Relaxed structures: TaW3Se8

In TaW3Se8, every Se atom was replaced by S or Te. Each began in the structure of TaW3Se8, and the atoms and the lattice relaxed within its symmetry.

TaW3Se8 (P-6m2), relaxed in r2SCAN+rVV10 (VASP):
{"group": "P-6m2", "cell": {"a": 3.345, "c": 26.186}, "sites": [["Se", "2g", 0, 0, 0.1865], ["Se", "2g", 0, 0, 0.3128], ["Se", "2h", "1/3", "2/3", 0.0631], ["Se", "2h", "1/3", "2/3", 0.4351], ["Ta", "1b", 0, 0, 0.5], ["W", "1a", 0, 0, 0], ["W", "2h", "1/3", "2/3", 0.2496]]}

TaW3S8 (P-6m2), relaxed in r2SCAN+rVV10 (VASP):
{"group": "P-6m2", "cell": {"a": 3.213, "c": 24.803}, "sites": [["S", "2g", 0, 0, 0.1872], ["S", "2g", 0, 0, 0.3121], ["S", "2h", "1/3", "2/3", 0.0625], ["S", "2h", "1/3", "2/3", 0.4359], ["Ta", "1b", 0, 0, 0.5], ["W", "1a", 0, 0, 0], ["W", "2h", "1/3", "2/3", 0.2497]]}

TaW3Te8 (P-6m2), relaxed in rev-vdW-DF2 (VASP):
{"group": "P-6m2", "cell": {"a": 3.569, "c": 28.092}, "sites": [["Ta", "1b", 0, 0, 0.5], ["Te", "2g", 0, 0, 0.1854], ["Te", "2g", 0, 0, 0.3143], ["Te", "2h", "1/3", "2/3", 0.0644], ["Te", "2h", "1/3", "2/3", 0.4332], ["W", "1a", 0, 0, 0], ["W", "2h", "1/3", "2/3", 0.2499]]}

TaW3S8 (P-6m2), held on the lattice of TaW3Se8, relaxed in r2SCAN+rVV10 (VASP):
{"group": "P-6m2", "cell": {"a": 3.345, "c": 26.188}, "sites": [["S", "2g", 0, 0, 0.1926], ["S", "2g", 0, 0, 0.3081], ["S", "2h", "1/3", "2/3", 0.0578], ["S", "2h", "1/3", "2/3", 0.4407], ["Ta", "1b", 0, 0, 0.5], ["W", "1a", 0, 0, 0], ["W", "2h", "1/3", "2/3", 0.2504]]}

TaW3S8 (P-6m2), held on the lattice of TaW3Se8, relaxed in rev-vdW-DF2 (VASP):
{"group": "P-6m2", "cell": {"a": 3.34, "c": 26.037}, "sites": [["S", "2g", 0, 0, 0.1918], ["S", "2g", 0, 0, 0.3089], ["S", "2h", "1/3", "2/3", 0.0586], ["S", "2h", "1/3", "2/3", 0.4398], ["Ta", "1b", 0, 0, 0.5], ["W", "1a", 0, 0, 0], ["W", "2h", "1/3", "2/3", 0.2503]]}
